Computed properties of LiIO3 (Pmn21)

LiIO3 was derived from CsIO3 (Pmn21) by replacing Cs by Li.

Method
We optimised the atoms and lattice with plane-wave PBEsol in VASP, keeping the symmetry. We then ran G0W0@r2SCAN (VASP) on the result.

Computing times, on virtual CPUs of a shared AMD EPYC server
Method | k-points | One run
PBEsol (VASP) | 5×7×5 | 1.9 min on 1 CPU
HSE06 (VASP) | 3×4×3 | 1.9 min on 16 CPUs
DSH (VASP) | 3×4×3 | 3.6 min on 16 CPUs
G0W0@r2SCAN (VASP) | 2×3×2 | 8.2 min on 4 CPUs
evGW0@r2SCAN (VASP) | 2×2×2 | 9 min on 8 CPUs
One run is the wall time to compute the 10-atom cell from scratch, at fixed geometry with those k-points, plus any analysis of its bands, orbitals and charges, which differs between methods. One run of DSH (VASP) leaves out the run for its permittivity.

An atom moved by 1.0 Å as the cell relaxed, so its bonds may not be those that it was built with. The cell's proportions changed by 36% as it relaxed. A machine-learned potential finds that this structure, once disturbed, distorts and gains at least 71 meV per atom. The G0W0@r2SCAN gap is rough, as its basis and k-mesh aren't fully converged. Spin-orbit coupling is left out of the properties listed below, though the crystal holds I. The formation energy's elemental references include the I2 molecule. Optical values are for the mean permittivity over polarisations, from direct transitions, broadened by 0.1 eV or more, and lack excitons, local fields and phonons. They have a k-mesh of their own (8×12×8), which can leave them a few per cent off. For G0W0@r2SCAN they come from the transitions of PBEsol, all moved by the difference between the direct gaps, which can jump by a few tenths of an eV where that gap changes its k-point or its bands. The onset of absorption is not the band gap. In tests on known crystals, it was typically 23% too low in PBEsol and 8% too low in r2SCAN.

Structure
The crystal is orthorhombic (Pmn21). Its primitive cell in extended XYZ format, in Å:
10
Lattice="5.7146 0 0 0 4.9326 0 0 0 5.1639" pbc="T T T"
O 0 3.778 1.962
O 2.857 1.155 4.543
O 1.395 1.42 1.742
O 1.462 3.513 4.324
O 4.319 1.42 1.742
O 4.252 3.513 4.324
I 0 2.146 2.721
I 2.857 2.786 0.139
Li 0 4.356 0.18
Li 2.857 0.577 2.762

Properties
Band gap (eV): PBEsol gives 2.79, G0W0@r2SCAN gives 4.64
Formation energy (eV/atom): PBEsol gives −1.037
Volume per atom (Å³): PBEsol gives 14.56
Onset of strong absorption (10 per μm), in eV: PBEsol gives 3.47, G0W0@r2SCAN gives 5.24

In PBEsol the gap is indirect; the valence edge is mainly O p; the conduction edge is mainly I p and O p. The self-consistent evGW0@r2SCAN in the program VASP gives a band gap of 4.90 eV. r2SCAN in the program VASP has no result, as its relaxation didn't settle in 14 steps. The machine-learned potential MACE-MPA-0 has no result, as it relaxes the crystal to another structure.

Stability
At 0 K, PBEsol finds it unstable against strain.